Relaxed structures: DyCoSi

Films of DyCoSi with (100) faces were cut to different thicknesses. Each has the bulk's composition, and bare surfaces. The in-plane lattice was held at the bulk's, and all atoms relaxed.

DyCoSi (Pnma), spin-polarized, relaxed in PBE:
{"group": "Pnma", "cell": {"a": 6.944, "b": 4.209, "c": 6.739}, "sites": [["Co", "4c", 0.1434, 0.25, 0.0674], ["Dy", "4c", 0.0187, 0.75, 0.3179], ["Si", "4c", 0.1922, 0.75, 0.89]]}

The (100) surface of DyCoSi (Pnma), 3.5 Å film, spin-polarized, relaxed in PBE:
6
Lattice="4.2092 0 0 0 6.739 0 0 0 15.6691" pbc="T T F"
Dy 3.157 1.239 6.811
Si 3.157 4.639 6.941
Co 1.052 3.713 7.128
Co 3.157 3.026 8.542
Si 1.052 2.1 8.729
Dy 1.052 5.501 8.859
